Relaxed structures from a DFT study of F on O's site in SnO (P4/nmm)

They can include metastable forms and reference structures, such as a clean host or a free molecule. Learned potentials proposed many of the starting structures, and made any amorphous part.

A periodic cell (FO23Sn24, charge +1), relaxed in r2SCAN+rVV10:
48
Lattice="7.5891 -3.7946 4.7668 3.7946 7.5891 -4.7668 -3.7946 7.5891 4.7668" pbc="T T T"
Sn 2.85 2.98 -1.203
Sn 6.619 6.645 -1.156
Sn 2.852 6.693 -1.134
Sn 2.84 10.389 -1.132
O 0.992 2.82 -0.005
O 4.694 2.799 0.008
O 6.602 4.719 -0.023
O 2.853 4.782 -0.025
O 10.408 4.756 0.026
O 0.942 6.64 -0.008
O 8.517 6.632 -0.009
O 4.746 6.659 0.024
O 0.943 10.429 0.01
O 4.743 10.437 0.011
O 2.839 12.301 -0.024
O 2.842 8.54 0.059
Sn 0.952 4.745 1.142
Sn 8.487 4.733 1.145
Sn 0.949 12.346 1.138
Sn 4.875 0.947 1.202
Sn 0.823 0.957 1.201
Sn 4.744 4.746 1.158
Sn 0.92 8.536 1.166
Sn 4.765 8.548 1.181
Sn 6.634 -0.956 3.618
Sn 2.84 2.848 3.62
Sn 6.638 2.84 3.615
Sn -0.949 6.51 3.56
Sn 2.852 6.644 3.611
Sn 6.657 6.635 3.591
Sn 2.83 10.423 3.6
Sn 6.653 10.457 3.589
O 6.64 4.734 4.733
O 4.772 6.657 4.75
O 6.681 8.567 4.722
O 4.746 10.438 4.731
O 6.653 0.922 4.766
O 2.85 0.953 4.77
O 4.747 2.843 4.768
O 2.838 4.768 4.768
O -2.802 6.69 4.766
O 0.903 6.684 4.758
F -0.954 8.539 4.763
O 2.881 8.538 4.798
Sn 4.737 0.939 5.905
Sn 0.954 4.752 5.92
Sn 4.757 4.755 5.904
Sn 4.803 8.556 5.89

A periodic cell (FO23Sn24, charge -1), relaxed in r2SCAN+rVV10:
48
Lattice="7.5891 -3.7946 4.7668 3.7946 7.5891 -4.7668 -3.7946 7.5891 4.7668" pbc="T T T"
Sn 2.844 10.5 -1.15
Sn 2.845 6.557 -1.131
Sn 6.58 6.62 -1.126
O 1.001 2.658 0.013
O 4.7 2.651 0.003
O 2.859 4.714 0.006
O 6.551 4.664 -0.029
O 10.332 4.726 0.015
O 0.964 6.605 0.035
O 8.481 6.601 0.002
O 2.85 8.544 -0.037
O 6.61 8.546 -0.001
O 0.946 10.442 -0.007
O 4.733 10.465 0.034
O 2.846 12.333 0.006
O 4.72 6.624 0.067
F 2.872 0.917 1.065
Sn 4.667 4.628 1.139
Sn 8.443 4.7 1.129
Sn 0.988 8.539 1.112
Sn 4.726 8.543 1.147
Sn 0.995 12.381 1.139
Sn 1.003 4.653 1.161
Sn 0.706 0.933 1.312
Sn 5.028 0.93 1.276
Sn -0.978 6.929 3.455
Sn -0.974 10.106 3.457
Sn 6.628 -1.001 3.632
Sn 2.805 2.843 3.62
Sn 6.686 2.812 3.627
Sn 6.695 6.623 3.566
Sn 2.828 6.653 3.562
Sn 2.817 10.392 3.573
Sn 6.655 10.475 3.579
O 4.75 2.839 4.745
O 6.674 4.726 4.737
O 2.818 4.799 4.733
O 4.797 6.632 4.686
O 2.96 8.504 4.701
O 6.698 8.592 4.683
O 4.729 10.438 4.694
O 6.671 0.866 4.764
O -2.803 6.805 4.764
O 0.905 6.777 4.763
Sn 0.881 4.827 5.9
Sn 4.737 4.761 5.852
Sn 4.857 8.518 5.889
Sn 4.764 0.958 5.951

A periodic cell (FO49Sn50, charge +1), relaxed in r2SCAN+rVV10:
100
Lattice="0 -11.3837 4.7668 -7.5891 3.7946 9.5336 -11.3837 3.7946 -4.7668" pbc="T T T"
Sn -12.318 -0.945 -1.156
Sn -8.539 -0.897 -1.149
Sn -12.337 2.855 -1.139
Sn -8.539 2.869 -1.139
O -10.394 -4.792 0.001
O -12.307 -2.866 -0.01
O -4.768 -2.868 0.007
O -8.542 -2.816 -0.025
O -2.872 -0.96 -0.01
O -10.434 -0.934 0.011
O -6.645 -0.94 0.013
O -12.334 0.96 -0.012
O -8.539 0.971 0.014
O -4.757 0.959 -0.027
O -14.232 2.852 0.002
O -10.443 2.86 0.003
Sn -2.844 -2.845 1.149
Sn -14.239 4.746 1.143
Sn -10.575 -6.642 1.204
Sn -6.501 -6.632 1.202
Sn -10.439 -2.84 1.157
Sn -6.645 -2.841 1.161
Sn -14.223 0.944 1.151
Sn -2.902 0.947 1.154
Sn -10.444 0.965 1.16
Sn -6.641 0.965 1.159
Sn -4.748 -8.519 3.619
Sn -0.952 -8.541 3.609
Sn -12.332 -4.742 3.626
Sn -8.54 -4.741 3.623
Sn -4.739 -4.741 3.632
Sn -4.747 -0.952 3.613
Sn -12.328 -0.949 3.607
Sn -8.539 -0.944 3.618
Sn -16.123 2.807 3.612
Sn -12.34 2.85 3.616
Sn -8.545 2.852 3.616
O -16.123 4.726 4.746
O -0.986 -10.441 4.795
O -6.636 -8.521 4.77
O -2.855 -8.535 4.758
O -12.342 -6.636 4.784
O -8.542 -6.632 4.787
O -4.739 -6.63 4.782
O -2.828 -4.752 4.759
O -14.229 -4.742 4.759
O -10.439 -4.743 4.776
O -6.64 -4.741 4.77
O -4.738 -2.853 4.771
O -12.329 -2.849 4.762
O -8.54 -2.842 4.769
O -14.224 -0.951 4.76
O -10.436 -0.944 4.768
O -6.639 -0.944 4.772
O -16.124 0.938 4.768
O -12.335 0.948 4.765
O -8.539 0.956 4.775
O -4.744 0.951 4.75
O -14.23 2.84 4.784
O -6.637 2.847 4.756
O -10.451 2.856 4.769
O -12.354 4.769 4.766
O -17.98 6.69 4.761
Sn -10.438 -6.634 5.936
Sn -6.641 -6.633 5.934
Sn -2.837 -6.644 5.92
Sn -14.228 -2.844 5.913
Sn -10.435 -2.841 5.922
Sn -6.643 -2.847 5.925
Sn -14.221 0.94 5.912
Sn -10.439 0.953 5.919
Sn -6.638 0.955 5.905
Sn -18.022 4.75 5.924
Sn -14.225 4.749 5.925
Sn -16.125 -4.871 8.331
Sn -16.13 -0.812 8.332
Sn -4.743 -8.533 8.365
Sn -8.531 -4.755 8.375
Sn -4.739 -4.754 8.373
Sn -12.321 -4.738 8.379
Sn -12.324 -0.941 8.377
Sn -8.518 -0.937 8.371
Sn -12.353 2.84 8.376
Sn -8.548 2.845 8.376
O -8.54 -6.644 9.544
O -4.739 -6.641 9.528
O -14.269 -4.687 9.532
O -10.426 -4.739 9.535
O -6.636 -4.749 9.529
F -16.129 -2.843 9.542
O -8.52 -2.844 9.516
O -14.277 -0.992 9.53
O -10.41 -0.934 9.523
O -6.634 -0.95 9.546
O -8.513 0.977 9.535
O -12.295 -2.832 9.562
Sn -10.438 -6.633 10.687
Sn -6.635 -6.644 10.682
Sn -6.638 -2.852 10.673
Sn -10.381 -2.837 10.688

A periodic cell (FO23Sn24, charge +1), relaxed in HSE06:
48
Lattice="7.5891 -3.7946 4.7668 3.7946 7.5891 -4.7668 -3.7946 7.5891 4.7668" pbc="T T T"
Sn 2.852 2.991 -1.194
Sn 6.618 6.647 -1.139
Sn 2.848 6.688 -1.119
Sn 2.839 10.392 -1.116
O 0.997 2.816 -0.008
O 4.694 2.798 0.006
O 6.604 4.718 -0.02
O 2.852 4.779 -0.023
O 10.413 4.757 0.023
O 0.94 6.638 -0.008
O 8.514 6.633 -0.005
O 4.745 6.659 0.023
O 2.842 8.54 0.05
O 0.94 10.425 0.006
O 4.746 10.434 0.007
O 2.838 12.304 -0.025
Sn 0.945 4.743 1.123
Sn 4.748 4.749 1.145
Sn 8.491 4.735 1.133
Sn 0.925 8.536 1.149
Sn 0.945 12.34 1.118
Sn 4.884 0.95 1.189
Sn 0.815 0.956 1.189
Sn 4.764 8.548 1.167
Sn 6.631 -0.948 3.639
Sn 6.638 2.84 3.626
Sn 2.846 2.85 3.635
Sn -0.949 6.499 3.57
Sn 2.858 6.641 3.623
Sn 6.655 6.635 3.602
Sn 2.835 10.428 3.613
Sn 6.649 10.45 3.604
O 6.64 4.734 4.734
O 6.674 8.568 4.728
O 4.746 10.437 4.736
O 6.646 0.924 4.769
O 2.85 0.956 4.77
O 4.75 2.843 4.772
O 2.842 4.773 4.77
O -2.797 6.691 4.766
O 0.902 6.684 4.759
O 4.775 6.66 4.754
F -0.952 8.54 4.753
O 2.876 8.537 4.797
Sn 4.733 0.939 5.9
Sn 0.959 4.745 5.902
Sn 4.76 4.756 5.895
Sn 4.796 8.557 5.883

A periodic cell (FO23Sn24, net moment 1 μB), relaxed in HSE06:
48
Lattice="7.5891 -3.7946 4.7668 3.7946 7.5891 -4.7668 -3.7946 7.5891 4.7668" pbc="T T T"
Sn 2.845 2.974 -1.18
Sn 6.615 6.626 -1.139
Sn 2.845 6.653 -1.116
Sn 2.832 10.381 -1.125
F 2.842 0.942 0.014
O 0.987 2.807 0.012
O 4.705 2.78 0.02
O 6.611 4.701 -0.01
O 10.411 4.744 0.032
O 2.858 4.756 0.009
O 0.945 6.618 0.006
O 4.749 6.641 0.031
O 8.511 6.619 0.004
O 2.847 8.522 0.043
O 6.641 8.533 -0.001
O 0.946 10.41 0.022
O 4.742 10.428 0.007
O 2.833 12.291 -0.008
Sn 0.802 0.942 1.219
Sn 4.891 0.931 1.216
Sn 0.943 4.731 1.161
Sn 4.749 4.734 1.165
Sn 8.489 4.723 1.155
Sn 0.935 8.521 1.172
Sn 4.76 8.538 1.17
Sn 0.942 12.331 1.152
Sn 6.624 -0.965 3.634
Sn 2.839 2.836 3.632
Sn 6.635 2.82 3.638
Sn -0.962 6.48 3.564
Sn 2.847 6.625 3.624
Sn 6.655 6.612 3.619
Sn 2.83 10.406 3.616
Sn 6.642 10.435 3.608
O 6.679 8.553 4.736
O 4.748 10.419 4.75
O 6.644 0.909 4.785
O 4.745 2.831 4.782
O 6.648 4.713 4.759
O 2.842 4.758 4.778
O 4.78 6.642 4.764
O -2.8 6.678 4.781
O 0.9 6.663 4.764
O 2.88 8.516 4.81
Sn 4.726 0.929 5.918
Sn 0.955 4.739 5.927
Sn 4.754 4.744 5.916
Sn 4.798 8.537 5.908

A periodic cell (FO23Sn24, charge -1), relaxed in HSE06:
48
Lattice="7.5891 -3.7946 4.7668 3.7946 7.5891 -4.7668 -3.7946 7.5891 4.7668" pbc="T T T"
Sn 2.85 6.555 -1.11
Sn 6.59 6.614 -1.115
Sn 2.837 10.503 -1.128
O 4.712 2.649 -0.004
O 0.997 2.66 0.004
O 2.859 4.723 0.025
O 6.565 4.662 -0.016
O 10.327 4.733 -0.001
O 0.967 6.604 0.028
O 8.487 6.608 -0.008
O 2.845 8.543 -0.025
O 6.604 8.548 -0.006
O 0.942 10.439 -0.002
O 2.828 12.332 0.018
O 4.731 6.62 0.058
F 2.868 0.918 1.1
Sn 4.671 4.63 1.122
Sn 0.995 4.656 1.145
Sn 8.454 4.706 1.119
Sn 0.986 8.532 1.105
Sn 4.728 8.544 1.126
Sn 0.981 12.386 1.13
Sn 5.02 0.923 1.249
Sn 0.704 0.931 1.284
Sn -0.983 6.945 3.459
Sn -0.966 10.093 3.463
Sn 6.635 -0.996 3.63
Sn 6.682 2.815 3.637
Sn 2.809 2.853 3.643
Sn 2.837 6.64 3.582
Sn 6.689 6.623 3.587
Sn 2.831 10.392 3.589
Sn 6.646 10.472 3.587
O 4.752 2.841 4.749
O 6.679 4.724 4.744
O 4.801 6.621 4.694
O -2.817 6.808 4.75
O 0.914 6.778 4.744
O 2.962 8.497 4.696
O 6.687 8.59 4.688
O 4.736 10.436 4.704
O 6.666 0.87 4.758
O 0.933 2.879 4.789
O 2.823 4.801 4.764
Sn 4.744 4.756 5.844
Sn 4.768 0.954 5.926
Sn 0.867 4.833 5.876
Sn 4.852 8.511 5.876

A periodic cell (FO23Sn24, charge +1), relaxed in DD-RSH-CAM:
48
Lattice="7.5891 -3.7946 4.7668 3.7946 7.5891 -4.7668 -3.7946 7.5891 4.7668" pbc="T T T"
Sn 2.851 2.991 -1.172
Sn 6.619 6.647 -1.121
Sn 2.848 6.685 -1.103
Sn 2.84 10.394 -1.1
O 0.994 2.819 -0.008
O 4.696 2.801 0.005
O 6.606 4.719 -0.016
O 2.851 4.779 -0.02
O 10.414 4.757 0.02
O 0.94 6.639 -0.008
O 8.514 6.635 -0.004
O 4.745 6.66 0.022
O 2.843 8.539 0.044
O 0.941 10.425 0.004
O 4.746 10.433 0.007
O 2.837 12.304 -0.023
Sn 0.942 4.746 1.107
Sn 8.494 4.736 1.116
Sn 4.748 4.752 1.129
Sn 0.928 8.537 1.131
Sn 4.762 8.547 1.149
Sn 0.944 12.337 1.101
Sn 0.816 0.955 1.167
Sn 4.883 0.951 1.167
Sn 6.638 2.842 3.643
Sn -0.948 6.5 3.591
Sn 2.859 6.639 3.639
Sn 6.655 6.634 3.619
Sn 2.838 10.43 3.629
Sn 6.646 10.446 3.621
Sn 6.628 -0.946 3.655
Sn 2.846 2.849 3.653
O 6.641 4.734 4.736
O 6.672 8.566 4.731
O 4.746 10.436 4.739
O 6.645 0.926 4.769
O 2.85 0.955 4.772
O 4.751 2.843 4.771
O 2.842 4.771 4.77
O -2.8 6.687 4.765
O 0.905 6.682 4.76
O 4.775 6.659 4.754
F -0.953 8.54 4.753
O 2.876 8.537 4.793
Sn 4.733 0.941 5.883
Sn 0.961 4.743 5.886
Sn 4.76 4.755 5.877
Sn 4.793 8.555 5.866

A periodic cell (FO23Sn24, net moment 1 μB), relaxed in DD-RSH-CAM:
48
Lattice="7.5891 -3.7946 4.7668 3.7946 7.5891 -4.7668 -3.7946 7.5891 4.7668" pbc="T T T"
Sn 2.844 2.974 -1.158
Sn 6.616 6.627 -1.12
Sn 2.844 6.651 -1.098
Sn 2.834 10.382 -1.107
F 2.841 0.943 0.013
O 0.984 2.81 0.012
O 4.708 2.783 0.019
O 6.612 4.702 -0.008
O 10.411 4.744 0.029
O 2.857 4.756 0.011
O 0.945 6.619 0.006
O 4.749 6.642 0.029
O 8.511 6.621 0.006
O 2.848 8.522 0.038
O 6.641 8.533 0.002
O 0.948 10.409 0.019
O 4.742 10.426 0.007
O 2.832 12.291 -0.006
Sn 0.94 4.734 1.144
Sn 4.749 4.736 1.148
Sn 8.491 4.724 1.137
Sn 0.94 12.327 1.136
Sn 0.802 0.941 1.196
Sn 4.89 0.932 1.193
Sn 0.938 8.522 1.153
Sn 4.758 8.537 1.152
Sn -0.961 6.481 3.587
Sn 2.849 6.623 3.641
Sn 6.654 6.611 3.638
Sn 2.834 10.409 3.633
Sn 6.64 10.432 3.626
Sn 6.621 -0.963 3.651
Sn 2.838 2.834 3.651
Sn 6.635 2.822 3.656
O 6.677 8.552 4.738
O 6.643 0.911 4.784
O 4.746 2.831 4.78
O 6.648 4.713 4.761
O 2.842 4.757 4.777
O 4.78 6.641 4.764
O -2.802 6.674 4.78
O 0.902 6.66 4.765
O 2.879 8.517 4.807
O 4.749 10.418 4.753
Sn 4.726 0.931 5.9
Sn 0.956 4.736 5.91
Sn 4.754 4.743 5.896
Sn 4.795 8.535 5.891

A periodic cell (FO23Sn24, charge -1), relaxed in DD-RSH-CAM:
48
Lattice="7.5891 -3.7946 4.7668 3.7946 7.5891 -4.7668 -3.7946 7.5891 4.7668" pbc="T T T"
Sn 2.848 6.563 -1.095
Sn 6.593 6.618 -1.099
Sn 2.837 10.493 -1.112
O 0.994 2.668 0.005
O 4.715 2.657 0.002
O 2.86 4.738 0.029
O 6.567 4.665 -0.018
O 10.333 4.733 0.005
O 0.963 6.607 0.023
O 8.487 6.606 -0.007
O 2.842 8.543 -0.014
O 6.606 8.549 -0.003
O 0.94 10.436 -0.006
O 2.83 12.316 0.021
O 4.732 6.626 0.05
F 2.868 0.918 1.074
Sn 4.674 4.638 1.105
Sn 0.995 4.661 1.127
Sn 8.457 4.707 1.101
Sn 0.977 8.532 1.084
Sn 4.73 8.543 1.108
Sn 0.982 12.381 1.111
Sn 4.999 0.922 1.232
Sn 0.724 0.933 1.263
Sn -0.982 6.929 3.468
Sn -0.967 10.111 3.473
Sn 6.631 -0.996 3.649
Sn 6.679 2.814 3.649
Sn 2.839 6.642 3.606
Sn 6.687 6.623 3.603
Sn 2.832 10.391 3.614
Sn 6.645 10.473 3.61
Sn 2.813 2.85 3.659
O 6.674 4.724 4.738
O 4.802 6.621 4.699
O 2.955 8.497 4.707
O 6.683 8.59 4.691
O 4.736 10.437 4.707
O 6.664 0.871 4.757
O 4.753 2.84 4.752
O 0.936 2.875 4.783
O 2.827 4.798 4.763
O -2.817 6.802 4.752
O 0.916 6.768 4.75
Sn 4.746 4.755 5.828
Sn 4.769 0.952 5.91
Sn 0.871 4.825 5.861
Sn 4.848 8.514 5.861
